Computed properties of LiSbS2 (R3m)

The starting structure is that of MgS (F-43m), with Mg replaced by equal parts of Li and Sb in one ordered arrangement.

VASP relaxed the cell in PBEsol, with PBE PAW potentials (Li_sv, S, Sb), a 520 eV cutoff, Gaussian smearing of 0.02 eV. A copy was also relaxed with the machine-learned potential PET-MAD-S 1.6.

Computing times, on virtual CPUs of a shared server
Method | k-points | One run
PBEsol (VASP) | 7×7×7 | 71 s on 1 CPU
PET-MAD-S 1.6 | n/a | under 1 s on 1 CPU
One run is the wall time to compute the 4-atom cell from scratch, at fixed geometry with those k-points, plus any analysis of its bands, orbitals and charges, which differs between methods.

A machine-learned potential finds that this structure, once disturbed, distorts and gains at least 99 meV per atom. The formation energy's elemental references include the S8 molecule. In PBEsol, the valence edge lies off the points of symmetry and was only roughly located, which at times puts the hole mass 10% or more off.

The crystal is trigonal (R3m). Its primitive cell in POSCAR format:
LiSbS2
1.0
2.2639 3.9212 0
-2.2639 3.9212 0
0 -2.6141 5.5098
Li S Sb
1 2 1
Direct
0.488 0.488 0.464
0.637 0.637 0.911
0.1347 0.1347 0.4041
0.9903 0.9903 0.9708

Li has 4 S at 2.46 to 2.63 Å; Sb has 4 S at 2.39 to 2.63 Å.

At 0 K, PET-MAD-S 1.6 finds it unstable against strain. In PBEsol another structure, of space group C2/c, lies 165 meV/atom lower.

Property | PBEsol | PET-MAD-S 1.6
Band gap (eV) | 0.89 | n/a
Formation energy (eV/atom) | −0.563 | −0.653
Volume per atom (Å³) | 24.46 | 24.95
Harmonic-mean electron mass (m_e) | 0.781 | n/a
Harmonic-mean hole mass (m_e) | 0.28 | n/a

In PBEsol the gap is indirect; the valence edge is mainly S p and Sb s; the conduction edge is mainly Sb p and S p.

A sample of this composition has been made, with a cell that fits C2/c (Huber et al., 2014).